Relaxed structures: TaAs2

The amount of Zr in TaAs2 was varied, by putting it in place of one Ta atom in cells of 48, 30 and 18 atoms. In each cell the atoms and the lattice relaxed.

TaAs2 (C2/m), relaxed in N12 (VASP):
{"group": "C2/m", "cell": {"a": 9.268, "b": 3.314, "c": 7.672, "beta": 119.46}, "sites": [["As", "4i", 0.0943, 0.5, 0.8894], ["As", "4i", 0.1395, 0, 0.5268], ["Ta", "4i", 0.1572, 0, 0.1954]]}

TaAs2 (C2/m), relaxed in r2SCAN+SOC (our DFT code):
{"group": "C2/m", "cell": {"a": 9.362, "b": 3.419, "c": 7.796, "beta": 119.81}, "sites": [["As", "4i", 0.0947, 0.5, 0.8943], ["As", "4i", 0.1399, 0, 0.528], ["Ta", "4i", 0.1573, 0, 0.1961]]}

TaAs2 (C2/m), relaxed in HSE06 (our DFT code):
{"group": "C2/m", "cell": {"a": 9.336, "b": 3.396, "c": 7.766, "beta": 119.74}, "sites": [["As", "4i", 0.0944, 0.5, 0.8929], ["As", "4i", 0.1392, 0, 0.5273], ["Ta", "4i", 0.1576, 0, 0.1961]]}

Zr substituting for Ta in TaAs2 (C2/m), 6.25% Zr, relaxed in r2SCAN (our DFT code):
48
Lattice="9.3788 0 -0.0044 -3.8827 6.8371 6.8025 -3.8827 -6.8371 6.8025" pbc="T T T"
As 3.43 0 0.716
Zr 0.733 0 1.346
As 6.222 0 3.221
As 1.548 -1.745 3.259
As 1.548 1.745 3.259
As -0.729 -3.417 3.587
As 3.949 -1.713 3.59
As -0.768 0 3.631
As 3.949 1.713 3.59
As -0.729 3.417 3.587
Ta 0.096 -5.128 5.466
Ta 4.786 -3.405 5.457
Ta 0.084 -1.711 5.485
Ta 4.773 0 5.472
Ta 0.084 1.711 5.485
Ta 4.786 3.405 5.457
Ta 0.096 5.128 5.466
As -2.587 -5.093 6.044
As -2.587 5.093 6.044
As 2.107 -3.42 6.086
As -2.587 -1.705 6.086
As 2.099 0 6.084
As -2.587 1.705 6.086
As 2.107 3.42 6.086
As 4.174 -5.104 7.479
As -0.495 -3.424 7.521
As 4.193 -1.709 7.513
As -0.492 0 7.533
As 4.193 1.709 7.513
As -0.495 3.424 7.521
As 4.174 5.104 7.479
Ta 1.522 -5.126 8.125
Ta -3.172 -3.408 8.13
Ta 1.522 -1.711 8.131
Ta -3.169 0 8.133
Ta 1.522 1.711 8.131
Ta -3.172 3.408 8.13
Ta 1.522 5.126 8.125
As 2.356 -3.429 10.008
As -2.337 -1.714 10.017
As 2.358 0 10.009
As -2.337 1.714 10.017
As 2.356 3.429 10.008
As 0.075 -1.714 10.384
As -4.611 0 10.389
As 0.075 1.714 10.384
Ta 0.901 0 12.254
As -1.762 0 12.886

Zr substituting for Ta in TaAs2 (C2/m), 6.25% Zr, relaxed in PBEsol (our DFT code):
48
Lattice="9.342 0 0.0082 -3.8583 6.7457 6.7549 -3.8583 -6.7457 6.7549" pbc="T T T"
As 3.405 0 0.738
Zr 0.73 0 1.328
As 1.539 -1.717 3.241
As 6.198 0 3.21
As 1.539 1.717 3.241
As -0.716 -3.372 3.561
As 3.944 -1.689 3.568
As -0.747 0 3.601
As 3.944 1.689 3.568
As -0.716 3.372 3.561
Ta 0.102 -5.06 5.439
Ta 4.774 -3.36 5.436
Ta 4.762 0 5.449
Ta 4.774 3.36 5.436
Ta 0.102 5.06 5.439
Ta 0.091 -1.689 5.457
Ta 0.091 1.689 5.457
As -2.558 -5.028 5.984
As 2.116 -3.374 6.031
As -2.559 -1.683 6.024
As 2.108 0 6.029
As -2.559 1.683 6.024
As 2.116 3.374 6.031
As -2.558 5.028 5.984
As 4.16 -5.039 7.46
As -0.492 -3.379 7.494
As 4.178 -1.686 7.491
As -0.49 0 7.504
As 4.178 1.686 7.491
As -0.492 3.379 7.494
As 4.16 5.039 7.46
Ta 1.527 -5.057 8.072
Ta -3.148 -3.364 8.07
Ta 1.527 -1.687 8.077
Ta -3.145 0 8.073
Ta 1.527 1.687 8.077
Ta -3.148 3.364 8.07
Ta 1.527 5.057 8.072
As 2.354 -3.382 9.953
As -2.32 -1.69 9.955
As 2.356 0 9.954
As -2.32 1.69 9.955
As 2.354 3.382 9.953
As 0.093 -1.691 10.317
As -4.574 0 10.315
As 0.093 1.691 10.317
Ta 0.914 0 12.186
As -1.73 0 12.786

Zr substituting for Ta in TaAs2 (C2/m), 6.25% Zr, relaxed in N12 (VASP):
48
Lattice="9.2829 0 0.0419 -3.8094 6.6231 6.6969 -3.8094 -6.6231 6.6969" pbc="T T T"
As 3.381 0 0.755
Zr 0.731 0 1.322
As 1.545 -1.685 3.23
As 6.174 0 3.217
As 1.545 1.685 3.23
As -0.704 -3.311 3.53
As -0.704 3.311 3.53
As 3.927 -1.657 3.553
As -0.734 0 3.57
As 3.927 1.657 3.553
Ta 0.12 -4.968 5.4
Ta 4.76 -3.298 5.415
Ta 0.108 -1.659 5.419
Ta 4.748 0 5.428
Ta 0.108 1.659 5.419
Ta 4.76 3.298 5.415
Ta 0.12 4.968 5.4
As -2.514 -4.935 5.922
As -2.514 4.935 5.922
As 2.13 -3.312 5.987
As -2.516 -1.652 5.962
As 2.122 0 5.984
As -2.516 1.652 5.962
As 2.13 3.312 5.987
As 4.154 -4.945 7.44
As 4.154 4.945 7.44
As -0.467 -3.317 7.457
As 4.173 -1.655 7.471
As -0.464 0 7.465
As 4.173 1.655 7.471
As -0.467 3.317 7.457
Ta 1.549 -4.965 8.029
Ta -3.096 -3.303 8.009
Ta 1.549 -1.656 8.033
Ta -3.093 0 8.011
Ta 1.549 1.656 8.033
Ta -3.096 3.303 8.009
Ta 1.549 4.965 8.029
As 2.38 -3.32 9.902
As -2.263 -1.659 9.886
As 2.383 0 9.903
As -2.263 1.659 9.886
As 2.38 3.32 9.902
As 0.126 -1.659 10.246
As -4.512 0 10.226
As 0.126 1.659 10.246
Ta 0.952 0 12.111
As -1.667 0 12.684

Zr substituting for Ta in TaAs2 (C2/m), 6.25% Zr, relaxed in r2SCAN+SOC (our DFT code):
48
Lattice="9.3785 0 -0.004 -3.8822 6.8375 6.8004 -3.8822 -6.8375 6.8004" pbc="T T T"
As 3.43 0 0.716
Zr 0.732 0 1.347
As 6.221 0 3.219
As 1.548 -1.745 3.258
As 1.548 1.745 3.258
As -0.729 -3.417 3.586
As 3.949 -1.713 3.589
As -0.767 0 3.632
As 3.949 1.713 3.589
As -0.729 3.417 3.586
Ta 0.096 -5.128 5.464
Ta 4.786 -3.405 5.456
Ta 0.084 -1.711 5.483
Ta 4.773 0 5.47
Ta 0.084 1.711 5.483
Ta 4.786 3.405 5.456
Ta 0.096 5.128 5.464
As -2.586 -5.094 6.043
As -2.586 5.094 6.043
As 2.107 -3.42 6.085
As -2.586 -1.705 6.085
As 2.099 0 6.082
As -2.586 1.705 6.085
As 2.107 3.42 6.085
As 4.174 -5.105 7.477
As -0.495 -3.424 7.518
As 4.194 -1.709 7.51
As -0.492 0 7.53
As 4.194 1.709 7.51
As -0.495 3.424 7.518
As 4.174 5.105 7.477
Ta 1.522 -5.126 8.123
Ta -3.171 -3.408 8.128
Ta 1.522 -1.711 8.129
Ta -3.168 0 8.131
Ta 1.522 1.711 8.129
Ta -3.171 3.408 8.128
Ta 1.522 5.126 8.123
As 2.356 -3.429 10.005
As -2.336 -1.713 10.014
As 2.358 0 10.006
As -2.336 1.713 10.014
As 2.356 3.429 10.005
As 0.075 -1.714 10.381
As -4.611 0 10.386
As 0.075 1.714 10.381
Ta 0.901 0 12.25
As -1.761 0 12.883

Zr substituting for Ta in TaAs2 (C2/m), 10% Zr, relaxed in r2SCAN (our DFT code):
30
Lattice="-3.8779 0 6.822 5.5232 0 6.8369 4.7006 8.5217 0.0074" pbc="T T T"
As 3.372 6.792 0.69
Zr 0.743 0 1.353
As 1.559 5.109 3.224
As 1.565 1.743 3.27
As 6.266 6.779 3.278
As -0.753 0 3.645
As 3.975 5.113 3.607
Ta 0.099 1.71 5.499
Ta 4.803 3.418 5.489
Ta 0.102 5.104 5.481
Ta 4.799 6.812 5.507
As 2.136 0 6.118
As 2.129 3.412 6.118
As 6.829 5.109 6.126
As 2.118 6.781 6.078
As 4.195 1.729 7.519
As -0.488 3.409 7.541
As 4.213 5.113 7.548
As -0.438 0 7.556
Ta 1.547 1.711 8.165
Ta 6.239 3.417 8.173
Ta 1.538 5.105 8.165
Ta 6.248 6.811 8.173
As 2.375 0 10.065
As 2.382 3.413 10.054
As 0.091 1.714 10.435
As 4.798 3.409 10.436
As 4.791 6.807 10.443
Ta 0.914 0 12.309
As 2.94 1.741 12.908

Zr substituting for Ta in TaAs2 (C2/m), 10% Zr, relaxed in PBEsol (our DFT code):
30
Lattice="-3.8519 0 6.7722 5.5203 0 6.8064 4.6861 8.3952 0.0171" pbc="T T T"
As 3.355 6.695 0.714
Zr 0.74 0 1.337
As 1.555 5.032 3.213
As 1.561 1.712 3.254
As 6.247 6.683 3.271
As -0.735 0 3.613
As 3.974 5.039 3.589
Ta 0.111 1.685 5.471
Ta 4.799 3.367 5.471
Ta 0.113 5.029 5.453
Ta 4.797 6.711 5.488
As 2.136 6.684 6.028
As 2.152 0 6.067
As 2.144 3.362 6.066
As 6.83 5.033 6.083
As -0.434 0 7.528
As 4.19 1.7 7.504
As -0.48 3.359 7.513
As 4.206 5.037 7.531
Ta 1.559 1.687 8.115
Ta 6.236 3.365 8.131
Ta 1.55 5.03 8.114
Ta 6.245 6.709 8.132
As 2.384 0 10.011
As 2.39 3.363 10.002
As 0.116 1.688 10.366
As 4.808 3.357 10.379
As 4.803 6.707 10.384
Ta 0.939 0 12.241
As 2.97 1.712 12.817

Zr substituting for Ta in TaAs2 (C2/m), 10% Zr, relaxed in N12 (VASP):
30
Lattice="-3.8094 0 6.7115 5.502 0 6.7695 4.6557 8.2584 0.029" pbc="T T T"
As 3.329 6.585 0.729
Zr 0.739 0 1.327
As 1.564 1.684 3.237
As 1.558 4.949 3.197
As 6.22 6.575 3.266
As -0.724 0 3.581
As 3.953 4.957 3.569
Ta 0.124 1.658 5.429
Ta 4.781 3.312 5.441
Ta 0.125 4.946 5.412
Ta 4.779 6.601 5.458
As 2.159 0 6.015
As 2.151 3.307 6.013
As 6.807 4.951 6.042
As 2.142 6.573 5.972
As -0.416 0 7.482
As 4.175 1.673 7.47
As -0.464 3.304 7.47
As 4.192 4.954 7.499
Ta 1.57 1.659 8.059
Ta 6.216 3.31 8.086
Ta 1.561 4.949 8.057
Ta 6.225 6.599 8.088
As 2.399 0 9.945
As 2.404 3.309 9.937
As 0.139 1.66 10.286
As 4.799 3.301 10.31
As 4.795 6.599 10.315
Ta 0.966 0 12.154
As 2.989 1.685 12.712

Zr substituting for Ta in TaAs2 (C2/m), 10% Zr, relaxed in r2SCAN+SOC (our DFT code):
30
Lattice="-3.8806 0 6.8194 5.5126 0 6.826 4.6966 8.5371 0.0033" pbc="T T T"
As 3.37 6.805 0.687
Zr 0.741 0 1.352
As 1.554 5.118 3.219
As 1.559 1.747 3.265
As 6.256 6.79 3.268
As -0.755 0 3.645
As 3.97 5.122 3.601
Ta 0.094 1.713 5.495
Ta 4.795 3.424 5.481
Ta 0.098 5.113 5.477
Ta 4.791 6.824 5.498
As 2.128 0 6.109
As 2.121 3.419 6.11
As 6.817 5.119 6.113
As 2.11 6.794 6.07
As 4.186 1.732 7.51
As -0.493 3.415 7.535
As 4.204 5.122 7.539
As -0.442 0 7.552
Ta 1.539 1.714 8.156
Ta 6.225 3.424 8.159
Ta 1.529 5.113 8.156
Ta 6.235 6.823 8.16
As 2.37 3.419 10.041
As 2.362 0 10.052
As 0.082 1.718 10.427
As 4.786 3.415 10.424
As 4.779 6.819 10.431
Ta 0.903 0 12.296
As 2.926 1.744 12.892

Zr substituting for Ta in TaAs2 (C2/m), 10% Zr, relaxed in HSE06 (our DFT code):
30
Lattice="-3.866 0 6.797 5.5176 0 6.8182 4.6918 8.4507 0.0106" pbc="T T T"
As 3.362 6.736 0.698
Zr 0.74 0 1.35
As 1.564 5.066 3.219
As 1.57 1.724 3.262
As 6.261 6.726 3.273
As -0.756 0 3.627
As 3.965 5.07 3.594
Ta 0.104 1.695 5.48
Ta 4.799 3.39 5.474
Ta 0.107 5.061 5.463
Ta 4.796 6.755 5.491
As 2.141 0 6.092
As 2.134 3.384 6.091
As 6.826 5.067 6.102
As 2.123 6.726 6.054
As -0.439 0 7.538
As 4.188 1.715 7.506
As -0.486 3.38 7.523
As 4.206 5.071 7.534
Ta 1.549 1.698 8.14
Ta 1.54 5.063 8.14
Ta 6.232 3.388 8.15
Ta 6.24 6.753 8.151
As 2.381 0 10.037
As 2.39 3.385 10.027
As 0.093 1.699 10.398
As 4.79 3.381 10.402
As 4.785 6.752 10.408
Ta 0.923 0 12.272
As 2.949 1.725 12.862

Zr substituting for Ta in TaAs2 (C2/m), 16.7% Zr, relaxed in r2SCAN (our DFT code):
18
Lattice="4.7081 5.123 0.0057 -4.7081 5.123 -0.0057 -3.8867 0 6.8547" pbc="T T T"
As -1.335 1.734 0.682
As -1.274 5.123 0.713
As -1.335 8.512 0.682
Ta 0.723 3.426 1.34
Ta 0.723 6.82 1.34
Zr -3.972 5.123 1.36
As -3.138 3.373 3.266
As 1.548 5.123 3.251
As -3.138 6.873 3.266
As -0.726 3.407 3.63
As -0.726 6.839 3.63
As -5.467 5.123 3.664
Ta -4.606 3.422 5.505
Ta 0.087 5.123 5.505
Ta -4.606 6.824 5.505
As -2.585 1.736 6.11
As -2.569 5.123 6.134
As -2.585 8.51 6.11

Zr substituting for Ta in TaAs2 (C2/m), 16.7% Zr, relaxed in PBEsol (our DFT code):
18
Lattice="4.6935 5.0423 0.016 -4.6935 5.0423 -0.016 -3.8596 0 6.8046" pbc="T T T"
As -1.337 1.705 0.698
As -1.283 5.042 0.725
As -1.337 8.38 0.698
Ta 0.722 3.372 1.33
Zr -3.961 5.042 1.332
Ta 0.722 6.713 1.33
As -3.127 3.325 3.242
As 1.546 5.042 3.239
As -3.127 6.759 3.242
As -0.711 3.354 3.601
As -5.433 5.042 3.62
As -0.711 6.731 3.601
Ta -4.579 3.367 5.467
Ta 0.102 5.042 5.478
Ta -4.579 6.717 5.467
As -2.553 1.706 6.049
As -2.553 8.378 6.049
As -2.538 5.042 6.073

Zr substituting for Ta in TaAs2 (C2/m), 16.7% Zr, relaxed in N12 (VASP):
18
Lattice="4.6707 4.9499 0.0262 -4.6707 4.9499 -0.0262 -3.8259 0 6.7432" pbc="T T T"
As -1.334 1.674 0.705
As -1.278 4.95 0.728
As -1.334 8.225 0.705
Ta 0.724 3.308 1.325
Zr -3.937 4.95 1.313
Ta 0.724 6.592 1.325
As -3.096 3.267 3.218
As 1.554 4.95 3.226
As -3.096 6.633 3.218
As -0.707 3.293 3.563
As -5.408 4.95 3.57
As -0.707 6.607 3.563
Ta -4.549 3.304 5.411
Ta 0.111 4.95 5.437
Ta -4.549 6.595 5.411
As -2.522 1.676 5.982
As -2.509 4.95 6.007
As -2.522 8.224 5.982

Zr substituting for Ta in TaAs2 (C2/m), 16.7% Zr, relaxed in r2SCAN+SOC (our DFT code):
18
Lattice="4.7077 5.126 0.004 -4.7077 5.126 -0.004 -3.8889 0 6.8523" pbc="T T T"
As -1.334 1.735 0.682
As -1.273 5.126 0.712
As -1.334 8.517 0.682
Ta 0.722 3.429 1.339
Ta 0.722 6.823 1.339
Zr -3.972 5.126 1.361
As 1.547 5.126 3.249
As -3.138 3.374 3.266
As -3.138 6.878 3.266
As -0.728 3.409 3.627
As -0.728 6.843 3.627
As -5.468 5.126 3.664
Ta -4.608 3.423 5.504
Ta 0.085 5.126 5.501
Ta -4.608 6.829 5.504
As -2.587 1.737 6.109
As -2.571 5.126 6.131
As -2.587 8.515 6.109

Zr substituting for Ta in TaAs2 (C2/m), 16.7% Zr, relaxed in HSE06 (our DFT code):
18
Lattice="4.702 5.0654 0.0094 -4.702 5.0654 -0.0094 -3.8762 0 6.8351" pbc="T T T"
As -1.338 1.715 0.689
As -1.283 5.065 0.714
As -1.338 8.416 0.689
Ta 0.721 3.386 1.338
Zr -3.97 5.065 1.35
Ta 0.721 6.744 1.338
As -3.123 3.342 3.263
As 1.556 5.065 3.252
As -3.123 6.789 3.263
As -0.729 3.37 3.611
As -5.462 5.065 3.638
As -0.729 6.761 3.611
Ta -4.595 3.383 5.487
Ta 0.093 5.065 5.496
Ta -4.595 6.748 5.487
As -2.568 1.715 6.088
As -2.554 5.065 6.112
As -2.568 8.416 6.088
